Monoclinic Ca2LaInCu2Se6 from first principles

This crystal was derived from CaScCuSe3 (P21/m) by making a 1 + 1 superlattice of Sc and La (010) planes (on the ordered crystal's own axes), then replacing Sc by In.

The geometry is from HSE06 (VASP, 500 eV cutoff) under symmetry constraints. Values from r2SCAN (VASP) and the machine-learned potential SevenNet-l3i5 follow a separate relaxation.

Computing times, on virtual CPUs of a shared Intel Xeon server
Method | k-points | One run
HSE06 (VASP) | 4×2×2 | 12 min on 16 CPUs
r2SCAN (VASP) | 7×3×3 | 4.3 min on 8 CPUs
SevenNet-l3i5 | n/a | under 1 s on 1 CPU
One run is the wall time to compute the 12-atom cell from scratch, at fixed geometry with those k-points, plus any analysis of its bands, orbitals and charges, which differs between methods. Semilocal runs correct the energies, forces and stresses of HSE06 (VASP) for a coarse k-mesh, and a single run's time leaves them out.

The HSE06 k-mesh is coarse, which can put its gap about 0.05 eV off.

The crystal is monoclinic (Pm). Its primitive cell in extended XYZ format, in Å:
12
Lattice="0 0 -4.049 1.8504 -8.2618 0 -8.8366 -0.0988 0" pbc="T T T"
Ca -5.199 -6.848 -1.012
Ca -1.757 -1.425 -3.037
La -6.724 -2.832 -1.012
In -0.252 -5.528 -3.037
Cu -2.077 -7.705 -1.012
Cu -4.971 -0.71 -3.037
Se 0.442 -7.34 -1.012
Se -7.459 -0.785 -3.037
Se -0.756 -3.644 -1.012
Se -6.357 -4.979 -3.037
Se -3.966 -1.909 -1.012
Se -2.842 -6.459 -3.037

Band gap (eV): HSE06 gives 1.16, r2SCAN gives 0.55
Formation energy (eV/atom): HSE06 gives −1.360, r2SCAN gives −1.382, SevenNet-l3i5 gives −1.198
Volume per atom (Å³): HSE06 gives 24.70, r2SCAN gives 24.67, SevenNet-l3i5 gives 25.06
Bulk modulus (GPa): SevenNet-l3i5 gives 43
Harmonic-mean electron mass (m_e): r2SCAN gives 0.268

In HSE06 the gap is nearly direct; the valence edge is mainly Se p and Cu d. Local-orbital PBEsol in the program SIESTA disagrees on the band gap, giving 0.23 eV.

At 0 K, SevenNet-l3i5 finds no imaginary vibration in a supercell of 24 atoms.